Relaxed structures: Ta7Mo

In Ta7Mo, one Ta atom in 28 (site 4 of 5) was replaced by V, Nb or W. All runs used one cell of 32 atoms, in which the atoms and the lattice relaxed.

Ta7Mo (Pmmm), relaxed in HSE06:
{"group": "Pmmm", "cell": {"a": 3.284, "b": 4.654, "c": 9.277}, "sites": [["Mo", "1h", 0.5, 0.5, 0.5], ["Ta", "1a", 0, 0, 0], ["Ta", "1c", 0, 0, 0.5], ["Ta", "1f", 0.5, 0.5, 0], ["Ta", "2r", 0, 0.5, 0.263], ["Ta", "2s", 0.5, 0, 0.2445]]}

V substituting for Ta (site 4 of 5) in Ta7Mo (Pmmm), 1 in 28, relaxed in r2SCAN:
{"group": "Fmm2", "cell": {"a": 9.271, "b": 13.106, "c": 18.519}, "sites": [["Mo", "8c", 0, 0.1237, 0.9981], ["Mo", "8c", 0, 0.1251, 0.4996], ["Ta", "4a", 0, 0, 0.1188], ["Ta", "4a", 0, 0, 0.3806], ["Ta", "4a", 0, 0, 0.6197], ["Ta", "8b", 0.25, 0.25, 0.2504], ["Ta", "8b", 0.25, 0.25, 0.4996], ["Ta", "8c", 0, 0.1233, 0.7522], ["Ta", "8c", 0, 0.1252, 0.2502], ["Ta", "8c", 0, 0.2493, 0.3807], ["Ta", "8c", 0, 0.2497, 0.6195], ["Ta", "8d", 0.2489, 0, 0.9997], ["Ta", "8d", 0.2494, 0, 0.2498], ["Ta", "16e", 0.2457, 0.1231, 0.8729], ["Ta", "16e", 0.2499, 0.1253, 0.1269], ["V", "4a", 0, 0, 0.8824]]}

V substituting for Ta (site 4 of 5) in Ta7Mo (Pmmm), 1 in 28, relaxed in PBEsol:
{"group": "Fmm2", "cell": {"a": 9.203, "b": 13.003, "c": 18.415}, "sites": [["Mo", "8c", 0, 0.1236, 0.9981], ["Mo", "8c", 0, 0.1252, 0.4996], ["Ta", "4a", 0, 0, 0.1192], ["Ta", "4a", 0, 0, 0.3802], ["Ta", "4a", 0, 0, 0.62], ["Ta", "8b", 0.25, 0.25, 0.2503], ["Ta", "8b", 0.25, 0.25, 0.4996], ["Ta", "8c", 0, 0.1233, 0.7522], ["Ta", "8c", 0, 0.1252, 0.2502], ["Ta", "8c", 0, 0.2496, 0.3804], ["Ta", "8c", 0, 0.2499, 0.6198], ["Ta", "8d", 0.2488, 0, 0.9996], ["Ta", "8d", 0.2496, 0, 0.2499], ["Ta", "16e", 0.2459, 0.1232, 0.8733], ["Ta", "16e", 0.25, 0.1253, 0.6264], ["V", "4a", 0, 0, 0.8821]]}

V substituting for Ta (site 4 of 5) in Ta7Mo (Pmmm), 1 in 28, relaxed in HSE06:
{"group": "Fmm2", "cell": {"a": 9.27, "b": 13.111, "c": 18.518}, "sites": [["Mo", "8c", 0, 0.1237, 0.9979], ["Mo", "8c", 0, 0.125, 0.4996], ["Ta", "4a", 0, 0, 0.1181], ["Ta", "4a", 0, 0, 0.3817], ["Ta", "4a", 0, 0, 0.6187], ["Ta", "8b", 0.25, 0.25, 0.2503], ["Ta", "8b", 0.25, 0.25, 0.4996], ["Ta", "8c", 0, 0.1234, 0.7525], ["Ta", "8c", 0, 0.1249, 0.25], ["Ta", "8c", 0, 0.2476, 0.3816], ["Ta", "8c", 0, 0.2498, 0.6189], ["Ta", "8d", 0.2485, 0, 0], ["Ta", "8d", 0.2496, 0, 0.2494], ["Ta", "16e", 0.2436, 0.1223, 0.8723], ["Ta", "16e", 0.2498, 0.1255, 0.1275], ["V", "4a", 0, 0, 0.8826]]}

Nb substituting for Ta (site 4 of 5) in Ta7Mo (Pmmm), 1 in 28, relaxed in r2SCAN:
{"group": "Fmm2", "cell": {"a": 9.293, "b": 13.142, "c": 18.567}, "sites": [["Mo", "8c", 0, 0.1249, 0.5], ["Mo", "8c", 0, 0.125, 0.9998], ["Nb", "4a", 0, 0, 0.8804], ["Ta", "4a", 0, 0, 0.1191], ["Ta", "4a", 0, 0, 0.3807], ["Ta", "4a", 0, 0, 0.6194], ["Ta", "8b", 0.25, 0.25, 0.2501], ["Ta", "8b", 0.25, 0.25, 0.4998], ["Ta", "8c", 0, 0.125, 0.25], ["Ta", "8c", 0, 0.125, 0.7502], ["Ta", "8c", 0, 0.2485, 0.3807], ["Ta", "8c", 0, 0.2499, 0.1194], ["Ta", "8d", 0.249, 0, 0.5006], ["Ta", "8d", 0.2496, 0, 0.2495], ["Ta", "16e", 0.2488, 0.1245, 0.8729], ["Ta", "16e", 0.25, 0.1253, 0.1271]]}

Nb substituting for Ta (site 4 of 5) in Ta7Mo (Pmmm), 1 in 28, relaxed in PBEsol:
{"group": "Fmm2", "cell": {"a": 9.224, "b": 13.036, "c": 18.46}, "sites": [["Mo", "8c", 0, 0.1249, 0.9998], ["Mo", "8c", 0, 0.125, 0.5], ["Nb", "4a", 0, 0, 0.8801], ["Ta", "4a", 0, 0, 0.1195], ["Ta", "4a", 0, 0, 0.3803], ["Ta", "4a", 0, 0, 0.6198], ["Ta", "8b", 0.25, 0.25, 0.2501], ["Ta", "8b", 0.25, 0.25, 0.4998], ["Ta", "8c", 0, 0.1249, 0.7502], ["Ta", "8c", 0, 0.125, 0.25], ["Ta", "8c", 0, 0.2488, 0.3804], ["Ta", "8c", 0, 0.25, 0.6198], ["Ta", "8d", 0.2491, 0, 0.5005], ["Ta", "8d", 0.2495, 0, 0.2495], ["Ta", "16e", 0.249, 0.1245, 0.8733], ["Ta", "16e", 0.25, 0.1253, 0.1267]]}

Nb substituting for Ta (site 4 of 5) in Ta7Mo (Pmmm), 1 in 28, relaxed in HSE06:
{"group": "Fmm2", "cell": {"a": 9.299, "b": 13.136, "c": 18.565}, "sites": [["Mo", "8c", 0, 0.1248, 0.5], ["Mo", "8c", 0, 0.125, 0.9998], ["Nb", "4a", 0, 0, 0.881], ["Ta", "4a", 0, 0, 0.1182], ["Ta", "4a", 0, 0, 0.3817], ["Ta", "4a", 0, 0, 0.6186], ["Ta", "8b", 0.25, 0.25, 0.2501], ["Ta", "8b", 0.25, 0.25, 0.4998], ["Ta", "8c", 0, 0.1248, 0.25], ["Ta", "8c", 0, 0.1251, 0.7503], ["Ta", "8c", 0, 0.2478, 0.3816], ["Ta", "8c", 0, 0.2497, 0.1186], ["Ta", "8d", 0.2492, 0, 0.5006], ["Ta", "8d", 0.25, 0, 0.2494], ["Ta", "16e", 0.248, 0.1242, 0.8723], ["Ta", "16e", 0.2499, 0.1254, 0.6278]]}

W substituting for Ta (site 4 of 5) in Ta7Mo (Pmmm), 1 in 28, relaxed in r2SCAN:
{"group": "Fmm2", "cell": {"a": 9.282, "b": 13.12, "c": 18.537}, "sites": [["Mo", "8c", 0, 0.1241, 0.9984], ["Mo", "8c", 0, 0.1251, 0.4999], ["Ta", "4a", 0, 0, 0.1191], ["Ta", "4a", 0, 0, 0.3808], ["Ta", "4a", 0, 0, 0.6196], ["Ta", "8b", 0.25, 0.25, 0.2503], ["Ta", "8b", 0.25, 0.25, 0.4999], ["Ta", "8c", 0, 0.1238, 0.7514], ["Ta", "8c", 0, 0.1251, 0.2503], ["Ta", "8c", 0, 0.2483, 0.3806], ["Ta", "8c", 0, 0.2493, 0.6199], ["Ta", "8d", 0.2492, 0, 0.5004], ["Ta", "8d", 0.2494, 0, 0.2494], ["Ta", "16e", 0.2462, 0.1232, 0.8732], ["Ta", "16e", 0.2494, 0.1254, 0.127], ["W", "4a", 0, 0, 0.8788]]}

W substituting for Ta (site 4 of 5) in Ta7Mo (Pmmm), 1 in 28, relaxed in PBEsol:
{"group": "Fmm2", "cell": {"a": 9.21, "b": 13.021, "c": 18.442}, "sites": [["Mo", "8c", 0, 0.1241, 0.9985], ["Mo", "8c", 0, 0.1252, 0.4999], ["Ta", "4a", 0, 0, 0.1195], ["Ta", "4a", 0, 0, 0.3802], ["Ta", "4a", 0, 0, 0.62], ["Ta", "8b", 0.25, 0.25, 0.2503], ["Ta", "8b", 0.25, 0.25, 0.4999], ["Ta", "8c", 0, 0.1237, 0.7513], ["Ta", "8c", 0, 0.1252, 0.2503], ["Ta", "8c", 0, 0.2489, 0.3803], ["Ta", "8c", 0, 0.2494, 0.6203], ["Ta", "8d", 0.2493, 0, 0.2494], ["Ta", "8d", 0.2494, 0, 0.5003], ["Ta", "16e", 0.2467, 0.1234, 0.8736], ["Ta", "16e", 0.2495, 0.1253, 0.1265], ["W", "4a", 0, 0, 0.8786]]}

W substituting for Ta (site 4 of 5) in Ta7Mo (Pmmm), 1 in 28, relaxed in HSE06:
{"group": "Fmm2", "cell": {"a": 9.301, "b": 13.102, "c": 18.529}, "sites": [["Mo", "8c", 0, 0.1241, 0.9983], ["Mo", "8c", 0, 0.125, 0.4999], ["Ta", "4a", 0, 0, 0.1182], ["Ta", "4a", 0, 0, 0.382], ["Ta", "4a", 0, 0, 0.6186], ["Ta", "8b", 0.25, 0.25, 0.2503], ["Ta", "8b", 0.25, 0.25, 0.4999], ["Ta", "8c", 0, 0.1238, 0.7514], ["Ta", "8c", 0, 0.125, 0.2502], ["Ta", "8c", 0, 0.2472, 0.3816], ["Ta", "8c", 0, 0.2494, 0.6192], ["Ta", "8d", 0.2493, 0, 0.5005], ["Ta", "8d", 0.2496, 0, 0.2492], ["Ta", "16e", 0.2452, 0.1229, 0.8726], ["Ta", "16e", 0.2494, 0.1255, 0.1276], ["W", "4a", 0, 0, 0.8794]]}
